Relaxed structures: Sr2RuPt3Ge4

In Sr2RuPt3Ge4, one Pt atom in 9 (4-fold site) was replaced by Ni, Ag or Au. All runs used one cell of 30 atoms, in which the atoms and the lattice relaxed.

Sr2RuPt3Ge4 (P-4m2), relaxed in r2SCAN (our DFT code):
{"group": "P-4m2", "cell": {"a": 4.301, "c": 10.431}, "sites": [["Ge", "1c", 0.5, 0.5, 0.5], ["Ge", "1d", 0, 0, 0.5], ["Ge", "2g", 0, 0.5, 0.1246], ["Pt", "1b", 0.5, 0.5, 0], ["Pt", "2g", 0, 0.5, 0.3728], ["Ru", "1a", 0, 0, 0], ["Sr", "2g", 0, 0.5, 0.7479]]}

Sr2RuPt3Ge4 (started in P-4m2), relaxed in SOGGA11 (VASP):
{"group": "C222", "cell": {"a": 6.133, "b": 6.137, "c": 10.546}, "sites": [["Ge", "2c", 0, 0.5, 0.5], ["Ge", "2d", 0, 0, 0.5], ["Ge", "4k", 0.25, 0.25, 0.8753], ["Pt", "2b", 0, 0.5, 0], ["Pt", "4k", 0.25, 0.25, 0.6252], ["Ru", "2a", 0, 0, 0], ["Sr", "4k", 0.25, 0.25, 0.2529]]}

Sr2RuPt3Ge4 (started in P-4m2), relaxed in HSE06 (our DFT code):
{"group": "C222", "cell": {"a": 6.065, "b": 6.067, "c": 10.435}, "sites": [["Ge", "2c", 0, 0.5, 0.5], ["Ge", "2d", 0, 0, 0.5], ["Ge", "4k", 0.25, 0.25, 0.1233], ["Pt", "2b", 0, 0.5, 0], ["Pt", "4k", 0.25, 0.25, 0.3728], ["Ru", "2a", 0, 0, 0], ["Sr", "4k", 0.25, 0.25, 0.7481]]}

Ni substituting for Pt (4-fold site) in Sr2RuPt3Ge4 (P-4m2), 1 in 9, relaxed in r2SCAN (our DFT code):
{"group": "C222", "cell": {"a": 6.064, "b": 18.193, "c": 10.419}, "sites": [["Ge", "2c", 0, 0.5, 0.5], ["Ge", "2d", 0, 0, 0.5], ["Ge", "4h", 0, 0.1666, 0.5], ["Ge", "4h", 0, 0.3332, 0.5], ["Ge", "4k", 0.25, 0.25, 0.123], ["Ge", "8l", 0.2411, 0.4198, 0.8783], ["Ni", "2b", 0, 0.5, 0], ["Pt", "4g", 0, 0.1648, 0], ["Pt", "4k", 0.25, 0.25, 0.3717], ["Pt", "8l", 0.2495, "5/12", 0.6281], ["Ru", "2a", 0, 0, 0], ["Ru", "4g", 0, 0.3342, 0], ["Sr", "4k", 0.25, 0.25, 0.7498], ["Sr", "8l", 0.2478, 0.0835, 0.2513]]}

Ni substituting for Pt (4-fold site) in Sr2RuPt3Ge4 (P-4m2), 1 in 9, relaxed in PBEsol (our DFT code) (doubtful: it relaxed to a cell whose proportions differ from the given one's by over 8%):
{"group": "C222", "cell": {"a": 6.015, "b": 18.058, "c": 10.379}, "sites": [["Ge", "2c", 0, 0.5, 0.5], ["Ge", "2d", 0, 0, 0.5], ["Ge", "4h", 0, 0.1665, 0.5], ["Ge", "4h", 0, 0.3333, 0.5], ["Ge", "4k", 0.25, 0.25, 0.124], ["Ge", "8l", 0.2406, 0.4199, 0.8774], ["Ni", "2b", 0, 0.5, 0], ["Pt", "4g", 0, 0.1648, 0], ["Pt", "4k", 0.25, 0.25, 0.3699], ["Pt", "8l", 0.2494, 0.4167, 0.6303], ["Ru", "2a", 0, 0, 0], ["Ru", "4g", 0, 0.334, 0], ["Sr", "4k", 0.25, 0.25, 0.7504], ["Sr", "8l", 0.2476, 0.0836, 0.2507]]}

Ni substituting for Pt (4-fold site) in Sr2RuPt3Ge4 (P-4m2), 1 in 9, relaxed in SOGGA11 (VASP):
{"group": "C222", "cell": {"a": 6.127, "b": 18.388, "c": 10.538}, "sites": [["Ge", "2c", 0, 0.5, 0.5], ["Ge", "2d", 0, 0, 0.5], ["Ge", "4h", 0, 0.1666, 0.5], ["Ge", "4h", 0, 0.3333, 0.5], ["Ge", "4k", 0.25, 0.25, 0.1238], ["Ge", "8l", 0.2451, 0.4181, 0.8772], ["Ni", "2b", 0, 0.5, 0], ["Pt", "4g", 0, 0.1655, 0], ["Pt", "4k", 0.25, 0.25, 0.3745], ["Pt", "8l", 0.2497, 0.4167, 0.6256], ["Ru", "2a", 0, 0, 0], ["Ru", "4g", 0, 0.3336, 0], ["Sr", "4k", 0.25, 0.25, 0.7479], ["Sr", "8l", 0.2482, 0.0836, 0.2528]]}

Ni substituting for Pt (4-fold site) in Sr2RuPt3Ge4 (P-4m2), 1 in 9, relaxed in HSE06 (our DFT code):
{"group": "C222", "cell": {"a": 6.045, "b": 18.135, "c": 10.431}, "sites": [["Ge", "2c", 0, 0.5, 0.5], ["Ge", "2d", 0, 0, 0.5], ["Ge", "4h", 0, 0.1664, 0.5], ["Ge", "4h", 0, 0.3334, 0.5], ["Ge", "4k", 0.25, 0.25, 0.1223], ["Ge", "8l", 0.2425, 0.4193, 0.8794], ["Ni", "2b", 0, 0.5, 0], ["Pt", "4g", 0, 0.1653, 0], ["Pt", "4k", 0.25, 0.25, 0.3718], ["Pt", "8l", 0.2494, 0.4168, 0.6285], ["Ru", "2a", 0, 0, 0], ["Ru", "4g", 0, 0.3342, 0], ["Sr", "4k", 0.25, 0.25, 0.7492], ["Sr", "8l", 0.2482, 0.0835, 0.2512]]}

Ag substituting for Pt (4-fold site) in Sr2RuPt3Ge4 (P-4m2), 1 in 9, relaxed in r2SCAN (our DFT code):
{"group": "C222", "cell": {"a": 6.115, "b": 18.289, "c": 10.432}, "sites": [["Ag", "2b", 0, 0.5, 0], ["Ge", "2c", 0, 0.5, 0.5], ["Ge", "2d", 0, 0, 0.5], ["Ge", "4h", 0, 0.1666, 0.5], ["Ge", "4h", 0, 0.3334, 0.5], ["Ge", "4k", 0.25, 0.25, 0.1257], ["Ge", "8l", 0.2423, 0.0856, 0.8723], ["Pt", "4g", 0, 0.1672, 0], ["Pt", "4k", 0.25, 0.25, 0.3742], ["Pt", "8l", 0.2493, 0.0834, 0.6262], ["Ru", "2a", 0, 0, 0], ["Ru", "4g", 0, 0.3332, 0], ["Sr", "4k", 0.25, 0.25, 0.7455], ["Sr", "8l", 0.249, 0.4159, 0.2545]]}

Ag substituting for Pt (4-fold site) in Sr2RuPt3Ge4 (P-4m2), 1 in 9, relaxed in PBEsol (our DFT code) (doubtful: it relaxed to a cell whose proportions differ from the given one's by over 8%):
{"group": "C222", "cell": {"a": 6.058, "b": 18.142, "c": 10.406}, "sites": [["Ag", "2b", 0, 0.5, 0], ["Ge", "2c", 0, 0.5, 0.5], ["Ge", "2d", 0, 0, 0.5], ["Ge", "4h", 0, 0.1667, 0.5], ["Ge", "4h", 0, 0.3333, 0.5], ["Ge", "4k", 0.25, 0.25, 0.1267], ["Ge", "8l", 0.243, 0.0855, 0.8714], ["Pt", "4g", 0, 0.1672, 0], ["Pt", "4k", 0.25, 0.25, 0.372], ["Pt", "8l", 0.2494, 0.0834, 0.628], ["Ru", "2a", 0, 0, 0], ["Ru", "4g", 0, 0.3333, 0], ["Sr", "4k", 0.25, 0.25, 0.7462], ["Sr", "8l", 0.2492, 0.416, 0.254]]}

Ag substituting for Pt (4-fold site) in Sr2RuPt3Ge4 (P-4m2), 1 in 9, relaxed in SOGGA11 (VASP):
{"group": "C222", "cell": {"a": 6.171, "b": 18.485, "c": 10.543}, "sites": [["Ag", "2b", 0, 0.5, 0], ["Ge", "2c", 0, 0.5, 0.5], ["Ge", "2d", 0, 0, 0.5], ["Ge", "4h", 0, 0.1667, 0.5], ["Ge", "4h", 0, 0.3334, 0.5], ["Ge", "4k", 0.25, 0.25, 0.1264], ["Ge", "8l", 0.2409, 0.0865, 0.8713], ["Pt", "4g", 0, 0.1676, 0], ["Pt", "4k", 0.25, 0.25, 0.3766], ["Pt", "8l", 0.2493, 0.0834, 0.6239], ["Ru", "2a", 0, 0, 0], ["Ru", "4g", 0, 0.3327, 0], ["Sr", "4k", 0.25, 0.25, 0.7443], ["Sr", "8l", 0.2493, 0.4158, 0.2558]]}

Ag substituting for Pt (4-fold site) in Sr2RuPt3Ge4 (P-4m2), 1 in 9, relaxed in HSE06 (our DFT code):
{"group": "C222", "cell": {"a": 6.101, "b": 18.237, "c": 10.434}, "sites": [["Ag", "2b", 0, 0.5, 0], ["Ge", "2c", 0, 0.5, 0.5], ["Ge", "2d", 0, 0, 0.5], ["Ge", "4h", 0, 0.1665, 0.5], ["Ge", "4h", 0, 0.3335, 0.5], ["Ge", "4k", 0.25, 0.25, 0.1248], ["Ge", "8l", 0.2419, 0.0858, 0.8734], ["Pt", "4g", 0, 0.1674, 0], ["Pt", "4k", 0.25, 0.25, 0.3745], ["Pt", "8l", 0.2494, 0.0833, 0.6264], ["Ru", "2a", 0, 0, 0], ["Ru", "4g", 0, 0.333, 0], ["Sr", "4k", 0.25, 0.25, 0.7452], ["Sr", "8l", 0.249, 0.4159, 0.2547]]}

Au substituting for Pt (4-fold site) in Sr2RuPt3Ge4 (P-4m2), 1 in 9, relaxed in r2SCAN (our DFT code):
{"group": "C222", "cell": {"a": 6.091, "b": 18.254, "c": 10.468}, "sites": [["Au", "2b", 0, 0.5, 0], ["Ge", "2c", 0, 0.5, 0.5], ["Ge", "2d", 0, 0, 0.5], ["Ge", "4h", 0, 0.1669, 0.5], ["Ge", "4h", 0, 0.3332, 0.5], ["Ge", "4k", 0.25, 0.25, 0.1258], ["Ge", "8l", 0.2425, 0.0857, 0.8711], ["Pt", "4g", 0, 0.1674, 0], ["Pt", "4k", 0.25, 0.25, 0.3732], ["Pt", "8l", 0.2493, 0.0835, 0.6263], ["Ru", "2a", 0, 0, 0], ["Ru", "4g", 0, 0.3336, 0], ["Sr", "4k", 0.25, 0.25, 0.7458], ["Sr", "8l", 0.2485, 0.4162, 0.2543]]}

Au substituting for Pt (4-fold site) in Sr2RuPt3Ge4 (P-4m2), 1 in 9, relaxed in PBEsol (our DFT code) (doubtful: it relaxed to a cell whose proportions differ from the given one's by over 8%):
{"group": "C222", "cell": {"a": 6.039, "b": 18.112, "c": 10.438}, "sites": [["Au", "2b", 0, 0.5, 0], ["Ge", "2c", 0, 0.5, 0.5], ["Ge", "2d", 0, 0, 0.5], ["Ge", "4h", 0, 0.1669, 0.5], ["Ge", "4h", 0, 0.3332, 0.5], ["Ge", "4k", 0.25, 0.25, 0.1267], ["Ge", "8l", 0.2429, 0.0855, 0.8704], ["Pt", "4g", 0, 0.1674, 0], ["Pt", "4k", 0.25, 0.25, 0.3712], ["Pt", "8l", 0.2494, 0.0835, 0.628], ["Ru", "2a", 0, 0, 0], ["Ru", "4g", 0, 0.3337, 0], ["Sr", "4k", 0.25, 0.25, 0.7465], ["Sr", "8l", 0.2486, 0.4162, 0.2537]]}

Au substituting for Pt (4-fold site) in Sr2RuPt3Ge4 (P-4m2), 1 in 9, relaxed in SOGGA11 (VASP):
{"group": "C222", "cell": {"a": 6.147, "b": 18.426, "c": 10.57}, "sites": [["Au", "2b", 0, 0.5, 0], ["Ge", "2c", 0, 0.5, 0.5], ["Ge", "2d", 0, 0, 0.5], ["Ge", "4h", 0, 0.1668, 0.5], ["Ge", "4h", 0, 0.3332, 0.5], ["Ge", "4k", 0.25, 0.25, 0.1259], ["Ge", "8l", 0.2426, 0.0857, 0.8707], ["Pt", "4g", 0, 0.1673, 0], ["Pt", "4k", 0.25, 0.25, 0.3754], ["Pt", "8l", 0.2494, 0.0835, 0.6242], ["Ru", "2a", 0, 0, 0], ["Ru", "4g", 0, 0.3336, 0], ["Sr", "4k", 0.25, 0.25, 0.7452], ["Sr", "8l", 0.2488, 0.4162, 0.2551]]}

Au substituting for Pt (4-fold site) in Sr2RuPt3Ge4 (P-4m2), 1 in 9, relaxed in HSE06 (our DFT code):
{"group": "C222", "cell": {"a": 6.065, "b": 18.191, "c": 10.489}, "sites": [["Au", "2b", 0, 0.5, 0], ["Ge", "2c", 0, 0.5, 0.5], ["Ge", "2d", 0, 0, 0.5], ["Ge", "4h", 0, 0.1669, 0.5], ["Ge", "4h", 0, 0.3332, 0.5], ["Ge", "4k", 0.25, 0.25, 0.1247], ["Ge", "8l", 0.2425, 0.0858, 0.8718], ["Pt", "4g", 0, 0.1674, 0], ["Pt", "4k", 0.25, 0.25, 0.3731], ["Pt", "8l", 0.2494, 0.0835, 0.6265], ["Ru", "2a", 0, 0, 0], ["Ru", "4g", 0, 0.3337, 0], ["Sr", "4k", 0.25, 0.25, 0.7456], ["Sr", "8l", 0.2486, 0.4162, 0.2546]]}
